Relaxed structures from a DFT study of Gd on Hf's site in HfO2 (P21/c)

They can include metastable forms and reference structures, such as a clean host or a free molecule. Learned potentials proposed many of the starting structures, and made any amorphous part.

A periodic cell (GdHf23O48, charge +1), relaxed in DD-RSH-CAM:
72
Lattice="5.9776 -5.1817 -5.2301 5.9776 5.1817 -5.2301 3.3847 0 10.4407" pbc="T T T"
O 8.423 0.792 -7.021
Hf 10.128 -0.258 -6.718
Hf 7.285 2.36 -6.346
O 8.941 -1.861 -5.883
O 10.841 1.243 -5.341
O 6.098 3.774 -5.258
O 6.266 -1.3 -5.129
O 11.307 -1.254 -5.099
O 8.003 1.774 -4.441
Hf 9.764 2.767 -4.176
Hf 9.837 -2.326 -4.041
Hf 6.878 0.219 -3.728
Hf 12.002 0.235 -3.739
O 8.668 -0.741 -3.469
O 7.965 -3.242 -3.266
O 5.283 1.3 -2.737
O 10.462 1.35 -2.741
O 5.237 -3.835 -2.626
O 5.767 -1.294 -2.533
O 10.896 -1.324 -2.504
O 5.668 3.764 -2.452
O 7.905 -3.978 -2.027
O 7.626 0.932 -1.862
O 12.801 0.934 -1.915
O 2.439 0.864 -1.745
Hf 9.317 -0.168 -1.552
Hf 14.437 -0.25 -1.585
Hf 4.178 -0.2 -1.54
Hf 6.365 -2.733 -1.131
Hf 6.418 2.354 -1.093
O 3.026 -1.736 -0.822
O 8.092 -1.627 -0.824
O 8.104 3.579 -0.827
O 10.017 1.276 -0.15
O 4.845 1.258 -0.097
O 5.349 -1.276 0.075
O 10.432 -1.259 0.08
O 7.234 -3.568 0.605
O 7.213 1.687 0.738
O 12.364 1.65 0.76
Hf 8.867 -2.378 0.983
Hf 8.896 2.805 1.038
Gd 0.838 0.032 1.476
Hf 6.033 0.204 1.498
Hf 11.124 0.206 1.487
O 2.808 -0.856 1.817
O 7.692 -0.934 1.807
O 7.688 4.25 1.824
O 12.772 -0.956 1.866
O 9.545 -3.843 2.4
O 9.56 1.334 2.446
O 4.527 1.334 2.491
O 5.036 -1.337 2.75
O 9.996 -1.326 2.652
O 10.024 3.846 2.661
O 6.799 0.91 3.367
Hf 3.503 -0.274 3.671
Hf 8.445 -0.21 3.671
Hf 10.593 -2.731 3.958
Hf 5.638 -2.826 4.128
Hf 5.579 2.375 4.127
O 7.315 -1.7 4.459
O 7.186 3.541 4.458
O 9.228 -3.878 5.016
O 4.032 1.234 5.068
O 9.11 1.198 5.089
O 4.504 -1.281 5.311
O 6.307 1.673 6.003
Hf 8.065 -2.381 6.316
Hf 7.979 2.749 6.289
Hf 5.129 0.182 6.734
O 6.836 -0.899 7.04

A periodic cell (GdHf23O48, charge -1), relaxed in DD-RSH-CAM:
72
Lattice="5.9776 -5.1817 -5.2301 5.9776 5.1817 -5.2301 3.3847 0 10.4407" pbc="T T T"
O 8.461 0.857 -7.048
Hf 10.198 -0.201 -6.77
Hf 7.319 -2.79 -6.321
Hf 7.297 2.373 -6.323
O 9.034 -1.688 -6.06
O 10.868 1.238 -5.326
O 6.13 3.816 -5.225
O 6.215 -1.252 -5.116
O 11.343 -1.253 -5.111
O 8.084 -3.339 -4.485
O 8.041 1.726 -4.438
Hf 9.769 -2.355 -4.165
Hf 9.788 2.784 -4.145
Hf 6.875 0.21 -3.71
Hf 11.987 0.213 -3.706
O 8.608 -0.841 -3.421
O 5.227 -3.78 -2.656
O 5.304 1.293 -2.749
O 10.423 1.334 -2.727
O 5.803 -1.323 -2.502
O 10.89 -1.322 -2.498
O 5.687 3.754 -2.463
O 2.504 0.868 -1.819
O 7.617 0.879 -1.824
O 12.72 0.866 -1.826
O 7.667 -4.284 -1.694
Hf 14.435 -0.22 -1.554
Hf 4.22 -0.224 -1.536
Hf 9.326 -0.208 -1.534
Hf 6.447 -2.813 -1.083
Hf 6.43 2.362 -1.088
O 3.033 -1.716 -0.793
O 8.154 -1.7 -0.796
O 8.15 3.451 -0.8
O 4.881 1.25 -0.127
O 9.992 1.26 -0.126
O 5.347 -1.259 0.107
O 10.456 -1.253 0.106
O 7.163 -3.428 0.836
O 7.18 1.712 0.799
O 12.291 1.729 0.789
Hf 8.897 -2.376 1.076
Hf 8.892 2.799 1.069
Gd 0.898 0.17 1.494
Hf 6.006 0.204 1.531
Hf 11.127 0.215 1.511
O 7.736 -0.86 1.803
O 12.84 -0.854 1.766
O 7.723 4.31 1.798
O 2.76 -0.924 1.874
O 9.569 -3.855 2.458
O 4.456 1.342 2.486
O 9.552 1.337 2.48
O 5.01 -1.341 2.743
O 10.025 -1.329 2.709
O 10.035 3.846 2.688
O 6.757 0.882 3.402
Hf 3.364 -0.224 3.711
Hf 8.462 -0.216 3.687
Hf 5.594 -2.802 4.135
Hf 5.564 2.377 4.123
O 7.288 -1.701 4.427
O 7.235 3.477 4.407
O 9.07 -3.869 5.006
O 9.122 1.23 5.092
O 4.027 1.262 5.112
O 4.48 -1.261 5.333
O 6.315 1.706 6.008
Hf 8.045 -2.384 6.303
Hf 8.011 2.783 6.288
Hf 5.143 0.206 6.742
O 6.86 -0.885 7.034

A periodic cell (GdHf23O48, net moment 1 μB), relaxed in DD-RSH-CAM:
72
Lattice="5.9776 -5.1817 -5.2301 5.9776 5.1817 -5.2301 3.3847 0 10.4407" pbc="T T T"
O 8.444 0.844 -7.051
Hf 10.17 -0.199 -6.765
Hf 7.29 2.366 -6.323
O 9.036 -1.705 -6.029
O 10.864 1.245 -5.328
O 6.116 3.789 -5.217
O 6.248 -1.294 -5.12
O 11.383 -1.229 -5.116
O 8.119 -3.353 -4.437
O 8.042 1.712 -4.432
Hf 9.779 2.787 -4.152
Hf 9.92 -2.295 -4.144
Hf 6.872 0.191 -3.716
Hf 12.017 0.256 -3.705
O 8.584 -0.947 -3.422
O 5.213 -3.79 -2.661
O 5.307 1.276 -2.744
O 10.423 1.332 -2.733
O 5.793 -1.328 -2.511
O 10.92 -1.302 -2.511
O 5.666 3.736 -2.457
O 7.63 0.866 -1.846
O 12.739 0.888 -1.828
O 7.658 -4.271 -1.723
O 2.478 0.867 -1.734
Hf 4.212 -0.228 -1.526
Hf 9.335 -0.211 -1.536
Hf 14.436 -0.229 -1.547
Hf 6.436 -2.808 -1.095
Hf 6.448 2.341 -1.103
O 3.03 -1.736 -0.802
O 8.148 -1.689 -0.801
O 8.154 3.449 -0.828
O 4.86 1.27 -0.116
O 9.989 1.262 -0.133
O 5.342 -1.249 0.097
O 10.457 -1.248 0.089
O 7.168 -3.411 0.819
O 7.171 1.717 0.789
O 12.292 1.732 0.785
Hf 8.894 -2.364 1.051
Hf 8.888 2.801 1.064
Gd 0.83 0.091 1.531
Hf 6.003 0.196 1.531
Hf 11.124 0.225 1.496
O 2.77 -0.865 1.825
O 7.73 -0.856 1.802
O 12.833 -0.86 1.769
O 7.733 4.321 1.798
O 9.571 -3.835 2.453
O 9.547 1.343 2.476
O 4.47 1.369 2.488
O 4.997 -1.334 2.743
O 10.023 -1.319 2.688
O 10.032 3.851 2.695
O 6.755 0.881 3.405
Hf 3.358 -0.208 3.698
Hf 8.449 -0.208 3.682
Hf 10.661 -2.749 4.043
Hf 5.588 -2.794 4.131
Hf 5.564 2.375 4.135
O 7.293 -1.697 4.433
O 7.229 3.476 4.415
O 9.122 -3.876 5.019
O 9.118 1.203 5.103
O 4.018 1.261 5.107
O 4.474 -1.254 5.334
O 6.293 1.7 6.029
Hf 8.035 -2.383 6.306
Hf 7.991 2.758 6.294
Hf 5.125 0.188 6.751
O 6.85 -0.874 7.046
